Crystal record: C6H4BClF3PO2 (C2/c)

C6H4BClF3PO2 was built from C6H4BClF3NO2 (C2/c) by replacing N by P.

Method
Our DFT code relaxed the cell in r2SCAN+D3(BJ), with our DFT code's soft PAW datasets, plane waves to 500 eV, Gaussian smearing of 0.02 eV. A copy was also relaxed with the hybrid HSE06+D3 (VASP).

Computing times, on virtual CPUs of a shared AMD EPYC server
Method | k-points | One run
r2SCAN+D3(BJ) (our DFT code) | 3×3×2 | 55 s on 4 CPUs
MS-B86bl (VASP) | 3×3×2 | not given
r2SCAN+D3(BJ)-ATM (our DFT code) | 3×3×2 | 82 s on 4 CPUs
HSE06+D3 (VASP) | 2×2×2 | not given
N12-SX (VASP) | 2×2×1 | not given
One run is the wall time to compute the 72-atom cell from scratch, at fixed geometry with those k-points, plus any analysis of its bands, orbitals and charges, which differs between methods. Semilocal runs correct the energies, forces and stresses of HSE06+D3 (VASP) for a coarse k-mesh, and a single run's time leaves them out.

An atom moved by 1.0 Å as the cell relaxed, so its bonds may not be those that it was built with. The formation energy's elemental references include diamond-cubic C and orthorhombic P. HSE06+D3 (VASP): In tests on layered crystals, this functional mostly had a layer's own lattice within 1%, but put the layers 2 to 3% too far apart. The HSE06+D3 k-mesh is coarse, which can put its gap about 0.05 eV off.

Structure
The crystal is monoclinic, C2/c (No. 15), with a = 23.312 Å, b = 8.682 Å, c = 9.445 Å, β = 92.0°. Its sites are H 8f (0.3700, 0.175, 0.210), 8f (0.3850, 0.010, 0.531), 8f (0.2013, 0.338, 0.318), 8f (0.0573, 0.034, 0.602); B 8f (0.1196, 0.486, 0.179); C 8f (0.0292, 0.252, 0.064), 8f (0.1853, 0.099, 0.298), 8f (0.1722, 0.252, 0.272), 8f (0.1238, 0.304, 0.194), 8f (0.0842, 0.197, 0.137), 8f (0.0906, 0.038, 0.149); P 8f (0.1457, 0.057, 0.736); O 8f (0.3733, 0.065, 0.195), 8f (0.1145, 0.567, 0.058); F 8f (0.0134, 0.392, 0.107), 8f (0.4669, 0.243, 0.078), 8f (0.0149, 0.156, 0.410); Cl 8f (0.2465, 0.059, 0.402).

Properties
Property | r2SCAN+D3(BJ) | HSE06+D3
Band gap (eV) | 3.46 | 4.32
Formation energy (eV/atom) | −0.777 | n/a
Volume per atom (Å³) | 13.27 | 13.82

In r2SCAN+D3(BJ) the gap is nearly direct; the valence edge is mainly C p, Cl p and P p; the conduction edge is mainly C p and P p.

Stability
At 0 K, rVV10 in our DFT code finds no imaginary vibration at the zone centre, though r2SCAN+D3(BJ)-ATM in our DFT code finds a vibration that is very soft or unstable.